Relaxed structures: NiO

In NiO, every Ni atom was replaced by Mg or Zn. Each began in the structure of NiO, and the atoms and the lattice relaxed within its symmetry.

ZnO (R-3m), held on the lattice of NiO, relaxed in PBE (Quantum ESPRESSO):
{"group": "R-3m", "cell": {"a": 2.973, "c": 7.213}, "sites": [["O", "3b", 0, 0, 0.5], ["Zn", "3a", 0, 0, 0]]}
